Crystal record: Hf5Mg (P4/mmm)

This crystal was modelled from Zr5Zn (P4/mmm) by replacing Zn by Hg, then replacing Zr by Hf, then replacing Hg by Mg.

How was it computed?
We optimised the atoms and lattice with plane-wave r2SCAN in our DFT code, keeping the symmetry. For comparison we relaxed it with the hybrid HSE06 (our DFT code), PBEsol (our DFT code) and the machine-learned potential MACE-MPA-0.

Computing times, on virtual CPUs of a shared AMD EPYC server
Method | k-points | One run
r2SCAN (our DFT code) | 11×11×3 | 44 s on 1 CPU
r2SCAN (VASP) | 11×11×3 | not given
PBEsol (our DFT code) | 11×11×3 | 29 s on 1 CPU
TM (VASP) | 11×11×3 | not given
MS2 (VASP) | 11×11×3 | not given
HISS (our DFT code) | 9×9×3 | 36 s on 6 CPUs
HSE06 (our DFT code) | 9×9×3 | 34 s on 6 CPUs
MACE-MPA-0 | n/a | under 1 s on 1 CPU
One run is the wall time to compute the 6-atom cell from scratch, at fixed geometry with those k-points, plus any analysis of its bands, orbitals and charges, which differs between methods.

HSE06 tends to make a metal's bands too wide and its moments too large, so a GGA is often nearer to measurement. The density of states is a broadened average over interpolated bands, and can be 20% or more from the value at the Fermi level itself.

What does the calculation predict?
Property | r2SCAN | HSE06 | PBEsol | MACE-MPA-0
Formation energy (eV/atom) | 0.063 | 0.080 | 0.054 | 0.053
Volume per atom (Å³) | 22.45 | 22.77 | 21.72 | 22.44
Bulk modulus (GPa) | n/a | 90 | 82 | 88
Density of states at E_F (states/eV per atom) | 1.01 | 0.80 | 1.08 | n/a
Shear modulus (GPa) | n/a | n/a | 42 | 38
Debye temperature from elasticity (K) | n/a | n/a | 225 | 215
Highest phonon at Γ (cm⁻¹) | 227 | 234 | 219 | 218

It has no band gap in r2SCAN, and the states at the Fermi level are mainly Hf d. It has none in HISS or HSE06 either.

What is known of its stability?
At 0 K, r2SCAN finds no imaginary vibration at the zone centre. In r2SCAN it is unstable against its elements.

Where are the atoms?
The crystal is tetragonal (P4/mmm). Its primitive cell in extended XYZ format, in Å:
6
Lattice="3.133 0 0 0 3.133 0 0 0 13.7238" pbc="T T T"
Mg 1.567 1.567 6.862
Hf 0 0 0
Hf 0 0 4.455
Hf 0 0 9.269
Hf 1.567 1.567 2.286
Hf 1.567 1.567 11.437